Relaxed structures: CaZrGeO5

In CaZrGeO5, one Zr atom in 4 (site 2 of 2) was replaced by Ti, Lu or Ta. All runs used one cell of 32 atoms, in which the atoms and the lattice relaxed.

CaZrGeO5 (P-1), relaxed in r2SCAN:
{"group": "P-1", "cell": {"a": 5.578, "b": 5.791, "c": 7.469, "alpha": 104.43, "beta": 101.77, "gamma": 107.29}, "sites": [["Ca", "2i", 0.3463, 0.6812, 0.2051], ["Ge", "2i", 0.3148, 0.6747, 0.7508], ["O", "2i", 0.0733, 0.6626, 0.8727], ["O", "2i", 0.1029, 0.9304, 0.2509], ["O", "2i", 0.283, 0.3748, 0.6046], ["O", "2i", 0.3111, 0.8908, 0.6251], ["O", "2i", 0.3976, 0.2457, 0.0565], ["Zr", "1a", 0, 0, 0], ["Zr", "1b", 0, 0, 0.5]]}

CaZrGeO5 (P-1), relaxed in PBEsol:
{"group": "P-1", "cell": {"a": 5.551, "b": 5.78, "c": 7.458, "alpha": 104.45, "beta": 101.66, "gamma": 107.43}, "sites": [["Ca", "2i", 0.347, 0.6828, 0.2026], ["Ge", "2i", 0.3146, 0.6747, 0.7514], ["O", "2i", 0.0698, 0.6609, 0.8735], ["O", "2i", 0.1055, 0.9324, 0.2513], ["O", "2i", 0.2859, 0.3733, 0.6058], ["O", "2i", 0.3105, 0.8913, 0.6244], ["O", "2i", 0.3975, 0.2443, 0.0526], ["Zr", "1a", 0, 0, 0], ["Zr", "1b", 0, 0, 0.5]]}

CaZrGeO5 (P-1), relaxed in r2SCAN+D3(BJ)-ATM:
{"group": "P-1", "cell": {"a": 5.559, "b": 5.781, "c": 7.444, "alpha": 104.47, "beta": 101.58, "gamma": 107.43}, "sites": [["Ca", "2i", 0.347, 0.6809, 0.2051], ["Ge", "2i", 0.3148, 0.6747, 0.7501], ["O", "2i", 0.0711, 0.6616, 0.8712], ["O", "2i", 0.1031, 0.9295, 0.2504], ["O", "2i", 0.2843, 0.375, 0.6034], ["O", "2i", 0.3118, 0.891, 0.6242], ["O", "2i", 0.3989, 0.2456, 0.0555], ["Zr", "1a", 0, 0, 0], ["Zr", "1b", 0, 0, 0.5]]}

CaZrGeO5 (P-1), relaxed in r2SCANh:
{"group": "P-1", "cell": {"a": 5.57, "b": 5.777, "c": 7.454, "alpha": 104.39, "beta": 101.83, "gamma": 107.26}, "sites": [["Ca", "2i", 0.3461, 0.6808, 0.2056], ["Ge", "2i", 0.3148, 0.6749, 0.7509], ["O", "2i", 0.0744, 0.6635, 0.873], ["O", "2i", 0.1024, 0.9303, 0.2509], ["O", "2i", 0.2819, 0.3751, 0.6046], ["O", "2i", 0.311, 0.8912, 0.6258], ["O", "2i", 0.3973, 0.246, 0.0576], ["Zr", "1a", 0, 0, 0], ["Zr", "1b", 0, 0, 0.5]]}

CaZrGeO5 (P-1), relaxed in HSE06:
{"group": "P-1", "cell": {"a": 5.593, "b": 5.783, "c": 7.481, "alpha": 104.39, "beta": 102.18, "gamma": 106.96}, "sites": [["Ca", "2i", 0.3442, 0.6813, 0.2074], ["Ge", "2i", 0.3152, 0.6749, 0.7516], ["O", "2i", 0.0785, 0.666, 0.8755], ["O", "2i", 0.1009, 0.9314, 0.2514], ["O", "2i", 0.2798, 0.3738, 0.6057], ["O", "2i", 0.3096, 0.8904, 0.6258], ["O", "2i", 0.394, 0.2465, 0.0601], ["Zr", "1a", 0, 0, 0], ["Zr", "1b", 0, 0, 0.5]]}

Ti substituting for Zr (site 2 of 2) in CaZrGeO5 (P-1), 1 in 4, relaxed in r2SCAN:
{"group": "P-1", "cell": {"a": 6.705, "b": 8.136, "c": 8.282, "alpha": 67.22, "beta": 87.9, "gamma": 85.17}, "sites": [["Ca", "2i", 0.0905, 0.7234, 0.0689], ["Ca", "2i", 0.4044, 0.7675, 0.4362], ["Ge", "2i", 0.1197, 0.06, 0.6945], ["Ge", "2i", 0.3713, 0.4473, 0.8034], ["O", "2i", 0.0265, 0.8504, 0.7556], ["O", "2i", 0.0647, 0.7588, 0.3629], ["O", "2i", 0.1031, 0.4563, 0.3063], ["O", "2i", 0.205, 0.0506, 0.8979], ["O", "2i", 0.2059, 0.4074, 0.9801], ["O", "2i", 0.2801, 0.4529, 0.6027], ["O", "2i", 0.2929, 0.0982, 0.5246], ["O", "2i", 0.3886, 0.0387, 0.2126], ["O", "2i", 0.4362, 0.7276, 0.1426], ["O", "2i", 0.4725, 0.653, 0.7413], ["Ti", "1g", 0, 0.5, 0.5], ["Zr", "1d", 0.5, 0, 0], ["Zr", "2i", 0.2489, 0.249, 0.2544]]}

Ti substituting for Zr (site 2 of 2) in CaZrGeO5 (P-1), 1 in 4, relaxed in PBEsol:
{"group": "P-1", "cell": {"a": 6.67, "b": 8.124, "c": 8.274, "alpha": 67.14, "beta": 88.07, "gamma": 85.11}, "sites": [["Ca", "2i", 0.0883, 0.7236, 0.0709], ["Ca", "2i", 0.408, 0.7659, 0.4342], ["Ge", "2i", 0.119, 0.0607, 0.6948], ["Ge", "2i", 0.3715, 0.4469, 0.8033], ["O", "2i", 0.0265, 0.849, 0.7592], ["O", "2i", 0.0682, 0.7573, 0.3631], ["O", "2i", 0.1007, 0.4555, 0.3061], ["O", "2i", 0.2038, 0.0541, 0.899], ["O", "2i", 0.2055, 0.4077, 0.9811], ["O", "2i", 0.2819, 0.4497, 0.6015], ["O", "2i", 0.2926, 0.0983, 0.5237], ["O", "2i", 0.3911, 0.0383, 0.2134], ["O", "2i", 0.433, 0.7288, 0.1416], ["O", "2i", 0.4726, 0.6545, 0.7384], ["Ti", "1g", 0, 0.5, 0.5], ["Zr", "1d", 0.5, 0, 0], ["Zr", "2i", 0.249, 0.2487, 0.2542]]}

Ti substituting for Zr (site 2 of 2) in CaZrGeO5 (P-1), 1 in 4, relaxed in r2SCAN+D3(BJ)-ATM:
{"group": "P-1", "cell": {"a": 6.676, "b": 8.109, "c": 8.271, "alpha": 67.27, "beta": 87.92, "gamma": 85.05}, "sites": [["Ca", "2i", 0.0903, 0.7237, 0.0684], ["Ca", "2i", 0.4055, 0.7664, 0.4362], ["Ge", "2i", 0.1199, 0.0598, 0.6942], ["Ge", "2i", 0.3708, 0.4478, 0.8037], ["O", "2i", 0.0278, 0.8494, 0.7558], ["O", "2i", 0.0657, 0.7587, 0.3641], ["O", "2i", 0.1029, 0.4569, 0.3059], ["O", "2i", 0.2039, 0.052, 0.8977], ["O", "2i", 0.2052, 0.4084, 0.9805], ["O", "2i", 0.2813, 0.4514, 0.6029], ["O", "2i", 0.2935, 0.0976, 0.5245], ["O", "2i", 0.3885, 0.0377, 0.2131], ["O", "2i", 0.4353, 0.7273, 0.1411], ["O", "2i", 0.4711, 0.6543, 0.7411], ["Ti", "1g", 0, 0.5, 0.5], ["Zr", "1d", 0.5, 0, 0], ["Zr", "2i", 0.249, 0.2489, 0.2545]]}

Ti substituting for Zr (site 2 of 2) in CaZrGeO5 (P-1), 1 in 4, relaxed in r2SCANh:
{"group": "P-1", "cell": {"a": 6.694, "b": 8.119, "c": 8.262, "alpha": 67.23, "beta": 87.87, "gamma": 85.18}, "sites": [["Ca", "2i", 0.0909, 0.7235, 0.0687], ["Ca", "2i", 0.4037, 0.7679, 0.4365], ["Ge", "2i", 0.1198, 0.0601, 0.6944], ["Ge", "2i", 0.3712, 0.4472, 0.8033], ["O", "2i", 0.026, 0.8511, 0.755], ["O", "2i", 0.0638, 0.7587, 0.363], ["O", "2i", 0.1034, 0.4564, 0.3066], ["O", "2i", 0.2054, 0.05, 0.8975], ["O", "2i", 0.2062, 0.407, 0.9801], ["O", "2i", 0.2793, 0.4535, 0.6031], ["O", "2i", 0.2927, 0.0986, 0.5246], ["O", "2i", 0.3884, 0.039, 0.2124], ["O", "2i", 0.437, 0.7276, 0.1428], ["O", "2i", 0.4728, 0.6524, 0.7418], ["Ti", "1g", 0, 0.5, 0.5], ["Zr", "1d", 0.5, 0, 0], ["Zr", "2i", 0.2489, 0.2492, 0.2544]]}

Ti substituting for Zr (site 2 of 2) in CaZrGeO5 (P-1), 1 in 4, relaxed in HSE06:
{"group": "P-1", "cell": {"a": 6.736, "b": 8.141, "c": 8.261, "alpha": 67.19, "beta": 87.87, "gamma": 85.42}, "sites": [["Ca", "2i", 0.0919, 0.7219, 0.0692], ["Ca", "2i", 0.4003, 0.7714, 0.4368], ["Ge", "2i", 0.1199, 0.0599, 0.6949], ["Ge", "2i", 0.3717, 0.4467, 0.8026], ["O", "2i", 0.0237, 0.8519, 0.7551], ["O", "2i", 0.0617, 0.7588, 0.361], ["O", "2i", 0.1042, 0.4552, 0.3076], ["O", "2i", 0.2076, 0.4064, 0.9802], ["O", "2i", 0.208, 0.0466, 0.8983], ["O", "2i", 0.2763, 0.4571, 0.6024], ["O", "2i", 0.2915, 0.0983, 0.5241], ["O", "2i", 0.3882, 0.0411, 0.2112], ["O", "2i", 0.4389, 0.7284, 0.1452], ["O", "2i", 0.4752, 0.6512, 0.7416], ["Ti", "1g", 0, 0.5, 0.5], ["Zr", "1d", 0.5, 0, 0], ["Zr", "2i", 0.2488, 0.2496, 0.2542]]}

Lu substituting for Zr (site 2 of 2) in CaZrGeO5 (P-1), 1 in 4, spin-polarized, relaxed in r2SCAN:
{"group": "P-1", "cell": {"a": 6.729, "b": 8.267, "c": 8.416, "alpha": 66.95, "beta": 87.74, "gamma": 84.79}, "sites": [["Ca", "2i", 0.1641, 0.0162, 0.6869], ["Ca", "2i", 0.3381, 0.4838, 0.8122], ["Ge", "2i", 0.1273, 0.6931, 0.0547], ["Ge", "2i", 0.3703, 0.8052, 0.4451], ["Lu", "1d", 0.5, 0, 0], ["O", "2i", 0.0397, 0.3573, 0.7712], ["O", "2i", 0.0408, 0.6958, 0.8563], ["O", "2i", 0.1415, 0.288, 0.4627], ["O", "2i", 0.1825, 0.9828, 0.3909], ["O", "2i", 0.2155, 0.8994, 0.9905], ["O", "2i", 0.2741, 0.5999, 0.5055], ["O", "2i", 0.3179, 0.5174, 0.1101], ["O", "2i", 0.3585, 0.2157, 0.0395], ["O", "2i", 0.4543, 0.7947, 0.6471], ["O", "2i", 0.4564, 0.1503, 0.7209], ["Zr", "1g", 0, 0.5, 0.5], ["Zr", "2i", 0.249, 0.2512, 0.2531]]}

Lu substituting for Zr (site 2 of 2) in CaZrGeO5 (P-1), 1 in 4, spin-polarized, relaxed in PBEsol:
{"group": "P-1", "cell": {"a": 6.695, "b": 8.29, "c": 8.404, "alpha": 66.67, "beta": 87.96, "gamma": 84.79}, "sites": [["Ca", "2i", 0.1658, 0.0152, 0.6838], ["Ca", "2i", 0.3345, 0.487, 0.8154], ["Ge", "2i", 0.1278, 0.6931, 0.0545], ["Ge", "2i", 0.3692, 0.8066, 0.4462], ["Lu", "1d", 0.5, 0, 0], ["O", "2i", 0.0407, 0.3579, 0.7708], ["O", "2i", 0.0439, 0.6941, 0.854], ["O", "2i", 0.145, 0.2896, 0.4629], ["O", "2i", 0.1794, 0.9851, 0.3915], ["O", "2i", 0.2142, 0.9013, 0.9878], ["O", "2i", 0.273, 0.6004, 0.508], ["O", "2i", 0.321, 0.5175, 0.1111], ["O", "2i", 0.3538, 0.2183, 0.0385], ["O", "2i", 0.4523, 0.7968, 0.65], ["O", "2i", 0.4558, 0.1479, 0.7204], ["Zr", "1g", 0, 0.5, 0.5], ["Zr", "2i", 0.2499, 0.2519, 0.2504]]}

Lu substituting for Zr (site 2 of 2) in CaZrGeO5 (P-1), 1 in 4, spin-polarized, relaxed in r2SCAN+D3(BJ)-ATM:
{"group": "P-1", "cell": {"a": 6.706, "b": 8.233, "c": 8.398, "alpha": 67.06, "beta": 87.72, "gamma": 84.7}, "sites": [["Ca", "2i", 0.1637, 0.016, 0.6877], ["Ca", "2i", 0.3386, 0.4836, 0.8113], ["Ge", "2i", 0.127, 0.6937, 0.0548], ["Ge", "2i", 0.3709, 0.8046, 0.4446], ["Lu", "1d", 0.5, 0, 0], ["O", "2i", 0.0405, 0.3566, 0.771], ["O", "2i", 0.042, 0.6955, 0.856], ["O", "2i", 0.141, 0.2869, 0.4633], ["O", "2i", 0.1819, 0.9823, 0.3898], ["O", "2i", 0.2141, 0.9007, 0.991], ["O", "2i", 0.2757, 0.5985, 0.5053], ["O", "2i", 0.3184, 0.5176, 0.1111], ["O", "2i", 0.3588, 0.2163, 0.039], ["O", "2i", 0.4538, 0.7957, 0.6468], ["O", "2i", 0.4554, 0.1517, 0.7213], ["Zr", "1g", 0, 0.5, 0.5], ["Zr", "2i", 0.2489, 0.2511, 0.2531]]}

Lu substituting for Zr (site 2 of 2) in CaZrGeO5 (P-1), 1 in 4, spin-polarized, relaxed in r2SCANh:
{"group": "P-1", "cell": {"a": 6.724, "b": 8.245, "c": 8.402, "alpha": 66.98, "beta": 87.74, "gamma": 84.85}, "sites": [["Ca", "2i", 0.1629, 0.0165, 0.6886], ["Ca", "2i", 0.3387, 0.484, 0.8112], ["Ge", "2i", 0.1272, 0.6926, 0.0546], ["Ge", "2i", 0.3707, 0.8051, 0.445], ["Lu", "1d", 0.5, 0, 0], ["O", "2i", 0.039, 0.3588, 0.7712], ["O", "2i", 0.0397, 0.6966, 0.8565], ["O", "2i", 0.1408, 0.2876, 0.4632], ["O", "2i", 0.1836, 0.9825, 0.391], ["O", "2i", 0.2155, 0.8982, 0.9914], ["O", "2i", 0.2738, 0.6005, 0.5049], ["O", "2i", 0.3168, 0.5165, 0.1092], ["O", "2i", 0.3581, 0.2153, 0.0387], ["O", "2i", 0.4553, 0.7936, 0.6469], ["O", "2i", 0.4563, 0.1501, 0.7204], ["Zr", "1g", 0, 0.5, 0.5], ["Zr", "2i", 0.2482, 0.2511, 0.2552]]}

Lu substituting for Zr (site 2 of 2) in CaZrGeO5 (P-1), 1 in 4, spin-polarized, relaxed in HSE06:
{"group": "P-1", "cell": {"a": 6.763, "b": 8.394, "c": 8.439, "alpha": 66.1, "beta": 88.25, "gamma": 85.67}, "sites": [["Ca", "2i", 0.1607, 0.0204, 0.6866], ["Ca", "2i", 0.3319, 0.4927, 0.8148], ["Ge", "2i", 0.1286, 0.6918, 0.0554], ["Ge", "2i", 0.3682, 0.8101, 0.4475], ["Lu", "1d", 0.5, 0, 0], ["O", "2i", 0.0362, 0.6983, 0.8576], ["O", "2i", 0.039, 0.3612, 0.7722], ["O", "2i", 0.1413, 0.2935, 0.4619], ["O", "2i", 0.1859, 0.9871, 0.3974], ["O", "2i", 0.2161, 0.8961, 0.9894], ["O", "2i", 0.2673, 0.6086, 0.5052], ["O", "2i", 0.3167, 0.5196, 0.1095], ["O", "2i", 0.3483, 0.2211, 0.0356], ["O", "2i", 0.4571, 0.7886, 0.6523], ["O", "2i", 0.4595, 0.14, 0.7166], ["Zr", "1g", 0, 0.5, 0.5], ["Zr", "2i", 0.2471, 0.2549, 0.2573]]}

Ta substituting for Zr (site 2 of 2) in CaZrGeO5 (P-1), 1 in 4, relaxed in r2SCAN:
{"group": "P-1", "cell": {"a": 6.736, "b": 8.198, "c": 8.311, "alpha": 67.63, "beta": 88.6, "gamma": 85.19}, "sites": [["Ca", "2i", 0.1661, 0.0177, 0.6869], ["Ca", "2i", 0.339, 0.4784, 0.8162], ["Ge", "2i", 0.1359, 0.6948, 0.0593], ["Ge", "2i", 0.3668, 0.8051, 0.4405], ["O", "2i", 0.0389, 0.3524, 0.7729], ["O", "2i", 0.044, 0.7064, 0.8563], ["O", "2i", 0.1441, 0.2875, 0.4627], ["O", "2i", 0.1769, 0.9811, 0.3873], ["O", "2i", 0.2323, 0.9036, 0.996], ["O", "2i", 0.2775, 0.5952, 0.5094], ["O", "2i", 0.3205, 0.5144, 0.1089], ["O", "2i", 0.3679, 0.2018, 0.0403], ["O", "2i", 0.4576, 0.8035, 0.6406], ["O", "2i", 0.4656, 0.1437, 0.7368], ["Ta", "1d", 0.5, 0, 0], ["Zr", "1g", 0, 0.5, 0.5], ["Zr", "2i", 0.2484, 0.247, 0.2527]]}

Ta substituting for Zr (site 2 of 2) in CaZrGeO5 (P-1), 1 in 4, relaxed in PBEsol:
{"group": "P-1", "cell": {"a": 6.704, "b": 8.191, "c": 8.299, "alpha": 67.63, "beta": 88.83, "gamma": 85.11}, "sites": [["Ca", "2i", 0.1679, 0.0161, 0.6845], ["Ca", "2i", 0.336, 0.48, 0.8182], ["Ge", "2i", 0.1367, 0.6946, 0.0599], ["Ge", "2i", 0.3665, 0.8053, 0.4403], ["O", "2i", 0.0396, 0.3535, 0.7717], ["O", "2i", 0.0456, 0.7047, 0.855], ["O", "2i", 0.1463, 0.2871, 0.4636], ["O", "2i", 0.1742, 0.983, 0.3866], ["O", "2i", 0.2327, 0.9061, 0.9933], ["O", "2i", 0.2774, 0.5935, 0.5124], ["O", "2i", 0.3236, 0.5126, 0.1095], ["O", "2i", 0.3662, 0.202, 0.04], ["O", "2i", 0.4565, 0.8061, 0.6418], ["O", "2i", 0.4647, 0.1428, 0.7388], ["Ta", "1d", 0.5, 0, 0], ["Zr", "1g", 0, 0.5, 0.5], ["Zr", "2i", 0.2482, 0.2474, 0.2529]]}

Ta substituting for Zr (site 2 of 2) in CaZrGeO5 (P-1), 1 in 4, relaxed in r2SCAN+D3(BJ)-ATM:
{"group": "P-1", "cell": {"a": 6.709, "b": 8.17, "c": 8.3, "alpha": 67.68, "beta": 88.62, "gamma": 85.06}, "sites": [["Ca", "2i", 0.1663, 0.0175, 0.6874], ["Ca", "2i", 0.3383, 0.4792, 0.8162], ["Ge", "2i", 0.1356, 0.6952, 0.0596], ["Ge", "2i", 0.3671, 0.8047, 0.4404], ["O", "2i", 0.0396, 0.3515, 0.7727], ["O", "2i", 0.045, 0.7052, 0.8566], ["O", "2i", 0.1443, 0.2867, 0.4632], ["O", "2i", 0.176, 0.9809, 0.386], ["O", "2i", 0.2308, 0.9049, 0.996], ["O", "2i", 0.2788, 0.594, 0.5097], ["O", "2i", 0.3213, 0.5145, 0.1102], ["O", "2i", 0.3682, 0.2028, 0.04], ["O", "2i", 0.4565, 0.8047, 0.6405], ["O", "2i", 0.4651, 0.1444, 0.7368], ["Ta", "1d", 0.5, 0, 0], ["Zr", "1g", 0, 0.5, 0.5], ["Zr", "2i", 0.2485, 0.247, 0.2526]]}

Ta substituting for Zr (site 2 of 2) in CaZrGeO5 (P-1), 1 in 4, relaxed in HSE06:
{"group": "P-1", "cell": {"a": 6.765, "b": 8.205, "c": 8.292, "alpha": 67.62, "beta": 88.66, "gamma": 85.4}, "sites": [["Ca", "2i", 0.1648, 0.0198, 0.6873], ["Ca", "2i", 0.3418, 0.4751, 0.8161], ["Ge", "2i", 0.1354, 0.6941, 0.059], ["Ge", "2i", 0.3662, 0.8051, 0.4411], ["O", "2i", 0.0373, 0.3534, 0.7723], ["O", "2i", 0.0402, 0.7092, 0.8566], ["O", "2i", 0.143, 0.289, 0.4614], ["O", "2i", 0.1796, 0.9815, 0.3893], ["O", "2i", 0.234, 0.9012, 0.9965], ["O", "2i", 0.2747, 0.5966, 0.5092], ["O", "2i", 0.3175, 0.5139, 0.1073], ["O", "2i", 0.3679, 0.2003, 0.0415], ["O", "2i", 0.4606, 0.8003, 0.6405], ["O", "2i", 0.4673, 0.1443, 0.7358], ["Ta", "1d", 0.5, 0, 0], ["Zr", "1g", 0, 0.5, 0.5], ["Zr", "2i", 0.2484, 0.2468, 0.253]]}
